Relaxed structures: ScFeZn4

One point defect at a time was put into ScFeZn4: Sc vacancy; Zn-on-Fe antisite. The perfect cell has 24 atoms. Its lattice was held, and the atoms relaxed.

ScFeZn4 (F-43m), spin-polarized, relaxed in PBEsol:
{"group": "F-43m", "cell": {"a": 6.953}, "sites": [["Fe", "4c", 0.25, 0.25, 0.25], ["Sc", "4a", 0, 0, 0], ["Zn", "16e", 0.1242, 0.1242, 0.6242]]}

ScFeZn4 (F-43m), spin-polarized, relaxed in r2SCAN:
{"group": "F-43m", "cell": {"a": 7.042}, "sites": [["Fe", "4c", 0.25, 0.25, 0.25], ["Sc", "4a", 0, 0, 0], ["Zn", "16e", 0.1242, 0.1242, 0.6242]]}

A neutral Sc vacancy in ScFeZn4 (F-43m), 24-atom cell, spin-polarized, relaxed in PBEsol:
{"group": "P-43m", "cell": {"a": 6.953}, "sites": [["Fe", "4e", 0.2486, 0.2486, 0.2486], ["Sc", "3c", 0, 0.5, 0.5], ["Zn", "4e", 0.3751, 0.3751, 0.6249], ["Zn", "12i", 0.1218, 0.1218, 0.6287]]}

A neutral Sc vacancy in ScFeZn4 (F-43m), 24-atom cell, spin-polarized, relaxed in r2SCAN:
{"group": "P-43m", "cell": {"a": 7.042}, "sites": [["Fe", "4e", 0.2462, 0.2462, 0.2462], ["Sc", "3c", 0, 0.5, 0.5], ["Zn", "4e", 0.3751, 0.3751, 0.6249], ["Zn", "12i", 0.1218, 0.1218, 0.6291]]}

A neutral Zn-on-Fe antisite in ScFeZn4 (F-43m), 24-atom cell, spin-polarized, relaxed in PBEsol:
{"group": "P-43m", "cell": {"a": 6.953}, "sites": [["Fe", "3c", 0, 0.5, 0.5], ["Sc", "4e", 0.2537, 0.2537, 0.7463], ["Zn", "1a", 0, 0, 0], ["Zn", "4e", 0.3753, 0.3753, 0.3753], ["Zn", "12i", 0.1294, 0.1294, 0.3812]]}

A neutral Zn-on-Fe antisite in ScFeZn4 (F-43m), 24-atom cell, spin-polarized, relaxed in r2SCAN (doubtful):
{"group": "P-43m", "cell": {"a": 7.042}, "sites": [["Fe", "3c", 0, 0.5, 0.5], ["Sc", "4e", 0.2514, 0.2514, 0.7486], ["Zn", "1a", 0, 0, 0], ["Zn", "4e", 0.3744, 0.3744, 0.3744], ["Zn", "12i", 0.1274, 0.1274, 0.3782]]}
